CrW3C2N2 (P-6m2)

CrW3C2N2 was built from CrMo3C2N2 (P-6m2; itself made from MoN by substitution) by replacing Mo by W.

VASP relaxed the cell in r2SCAN, with PBE PAW potentials (C, N, Cr, W_sv), a 520 eV cutoff, Gaussian smearing of 0.1 eV. That geometry also served for RPA@r2SCAN (VASP). A copy was also relaxed with PBEsol (GPAW).

Computing times, on virtual CPUs of a shared Intel Xeon server
Method | k-points | One run
r2SCAN (VASP) | 14×14×3 | not given
PBEsol (GPAW) | 14×14×3 | 83 s on 4 CPUs
revTPSS (VASP) | 14×14×3 | not given
HSE06 (VASP) | 8×8×2 | not given
RPA@r2SCAN (VASP) | n/a | not given
PBEsol+DMFT (w2dynamics) | 22×22×6 | not given
One run is the wall time to compute the 8-atom cell from scratch, at fixed geometry with those k-points, plus any analysis of its bands, orbitals and charges, which differs between methods. The RPA's time for a cell covers about twenty starts of its program, on the primitive cell and several k-meshes, which count as one run. DMFT's k-points and times are for primitive cells, which can have fewer atoms, and one run covers its bands and all the iterations of its loop.

The properties listed below are for a state with no moment on Cr. The formation energy's elemental references include diamond-cubic C. The RPA's numerical error is about 5 meV per atom in a crystal with a clear gap and 15 in one without, or at times three times that, so it doesn't resolve smaller differences. Its formation energies count from magnetic elements whose own energies can be 0.1 to 0.2 eV per atom off. Optical values are for the mean permittivity over polarisations, from direct transitions, broadened by 0.1 eV or more, and lack excitons, local fields and phonons. They have a k-mesh of their own (22×22×6), which can leave them a few per cent off. Free electrons have Gaussian fillings of 0.2 eV here, and an assumed damping of 0.1 eV. In tests on known metals, the reflectance of orange or red light was typically 5 points off, but up to 30 in coloured ones such as copper and gold.

The crystal is hexagonal (P-6m2). Its primitive cell in POSCAR format:
CrW3C2N2
1.0
2.857 0 0
-1.4285 2.4742 0
0 0 11.1477
C N Cr W
2 2 1 3
Direct
0.6667 0.3333 0.3724
0.6667 0.3333 0.6276
0.3333 0.6667 0.1127
0.3333 0.6667 0.8873
0 0 0
0 0 0.5
0 0 0.2436
0 0 0.7564

Formation energy (eV/atom): r2SCAN gives −0.191, PBEsol gives −0.312, RPA@r2SCAN gives −0.212
Volume per atom (Å³): r2SCAN gives 9.85, PBEsol gives 9.67
Reflectance at 589 nm (%): r2SCAN gives 59.7, PBEsol gives 55.5
Refractive index at 589 nm: r2SCAN gives 3.39, PBEsol gives 3.44

It has no band gap in r2SCAN, and the states at the Fermi level are mainly Cr d and W d. Dynamical mean-field theory (PBEsol+DMFT in w2dynamics; U = 5.7 eV and J = 0.7 eV on Cr d; a static U of 6 eV on N p) describes the paramagnet at 600 K. Such results depend on U and J, and some true Mott insulators stay metals. The paramagnet is a Fermi liquid. It has a mass enhancement of 1.4 and no large unscreened d moment.

At 0 K, the machine-learned potential MACE-MPA-0 finds no imaginary vibration in a supercell of 32 atoms.